Relaxed structures: Cs2PbZnBr6

In Cs2PbZnBr6, every Zn atom was replaced by Mg or Cd. Each began in the structure of Cs2PbZnBr6, and the atoms and the lattice relaxed within its symmetry.

Cs2PbCdBr6 (Pmm2), held on the lattice of Cs2PbZnBr6, relaxed in LDA:
{"group": "Pmm2", "cell": {"a": 5.668, "b": 10.065, "c": 5.898}, "sites": [["Br", "1a", 0, 0, 0.0029], ["Br", "1b", 0, 0.5, 0.9622], ["Br", "1c", 0.5, 0, 0.4646], ["Br", "1d", 0.5, 0.5, 0.4351], ["Br", "2g", 0, 0.2319, 0.5971], ["Cd", "1a", 0, 0, 0.4298], ["Cs", "2h", 0.5, 0.2362, 0.9716], ["Pb", "1b", 0, 0.5, 0.4447]]}
